Relaxed structures: CrMn2Pt

In CrMn2Pt, every Cr atom was replaced by Fe, Mo or W. Each began in the structure of CrMn2Pt, and the atoms and the lattice relaxed within its symmetry.

CrMn2Pt (P4/mmm), spin-polarized, relaxed in optB88-vdW (VASP) (doubtful):
{"group": "P4/mmm", "cell": {"a": 3.751, "c": 3.663}, "sites": [["Cr", "1a", 0, 0, 0], ["Mn", "2e", 0, 0.5, 0.5], ["Pt", "1c", 0.5, 0.5, 0]]}

CrMn2Pt (P4/mmm), spin-polarized, relaxed in TM (VASP) (doubtful):
{"group": "P4/mmm", "cell": {"a": 3.877, "c": 3.581}, "sites": [["Cr", "1a", 0, 0, 0], ["Mn", "2e", 0, 0.5, 0.5], ["Pt", "1c", 0.5, 0.5, 0]]}

CrMn2Pt (P4/mmm), spin-polarized, relaxed in r2SCAN (VASP) (doubtful):
{"group": "P4/mmm", "cell": {"a": 3.879, "c": 4.139}, "sites": [["Cr", "1a", 0, 0, 0], ["Mn", "2e", 0, 0.5, 0.5], ["Pt", "1c", 0.5, 0.5, 0]]}

CrMn2Pt (P4/mmm), spin-polarized, relaxed in LDA (SIESTA) (doubtful):
{"group": "P4/mmm", "cell": {"a": 3.633, "c": 3.567}, "sites": [["Cr", "1a", 0, 0, 0], ["Mn", "2e", 0, 0.5, 0.5], ["Pt", "1c", 0.5, 0.5, 0]]}

FeMn2Pt (P4/mmm), spin-polarized, relaxed in PBEsol (our DFT code) (doubtful):
{"group": "P4/mmm", "cell": {"a": 3.591, "c": 3.662}, "sites": [["Fe", "1a", 0, 0, 0], ["Mn", "2e", 0, 0.5, 0.5], ["Pt", "1c", 0.5, 0.5, 0]]}

MoMn2Pt (P4/mmm), spin-polarized, relaxed in optB88-vdW (VASP) (doubtful):
{"group": "P4/mmm", "cell": {"a": 3.839, "c": 3.619}, "sites": [["Mn", "2e", 0, 0.5, 0.5], ["Mo", "1a", 0, 0, 0], ["Pt", "1c", 0.5, 0.5, 0]]}

MoMn2Pt (P4/mmm), spin-polarized, relaxed in TM (VASP) (doubtful):
{"group": "P4/mmm", "cell": {"a": 3.985, "c": 3.456}, "sites": [["Mn", "2e", 0, 0.5, 0.5], ["Mo", "1a", 0, 0, 0], ["Pt", "1c", 0.5, 0.5, 0]]}

WMn2Pt (P4/mmm), spin-polarized, relaxed in optB88-vdW (VASP):
{"group": "P4/mmm", "cell": {"a": 3.841, "c": 3.62}, "sites": [["Mn", "2e", 0, 0.5, 0.5], ["Pt", "1c", 0.5, 0.5, 0], ["W", "1a", 0, 0, 0]]}

WMn2Pt (P4/mmm), spin-polarized, relaxed in TM (VASP) (doubtful):
{"group": "P4/mmm", "cell": {"a": 3.952, "c": 3.481}, "sites": [["Mn", "2e", 0, 0.5, 0.5], ["Pt", "1c", 0.5, 0.5, 0], ["W", "1a", 0, 0, 0]]}

MoMn2Pt (P4/mmm), held on the lattice of CrMn2Pt, spin-polarized, relaxed in PBEsol (our DFT code):
{"group": "P4/mmm", "cell": {"a": 3.693, "c": 3.608}, "sites": [["Mn", "2e", 0, 0.5, 0.5], ["Mo", "1a", 0, 0, 0], ["Pt", "1c", 0.5, 0.5, 0]]}

MoMn2Pt (P4/mmm), held on the lattice of CrMn2Pt, spin-polarized, relaxed in optB88-vdW (VASP) (doubtful):
{"group": "P4/mmm", "cell": {"a": 3.751, "c": 3.663}, "sites": [["Mn", "2e", 0, 0.5, 0.5], ["Mo", "1a", 0, 0, 0], ["Pt", "1c", 0.5, 0.5, 0]]}

MoMn2Pt (P4/mmm), held on the lattice of CrMn2Pt, spin-polarized, relaxed in TM (VASP) (doubtful):
{"group": "P4/mmm", "cell": {"a": 3.878, "c": 3.582}, "sites": [["Mn", "2e", 0, 0.5, 0.5], ["Mo", "1a", 0, 0, 0], ["Pt", "1c", 0.5, 0.5, 0]]}

MoMn2Pt (P4/mmm), held on the lattice of CrMn2Pt, spin-polarized, relaxed in r2SCAN (VASP) (doubtful):
{"group": "P4/mmm", "cell": {"a": 3.874, "c": 3.755}, "sites": [["Mn", "2e", 0, 0.5, 0.5], ["Mo", "1a", 0, 0, 0], ["Pt", "1c", 0.5, 0.5, 0]]}
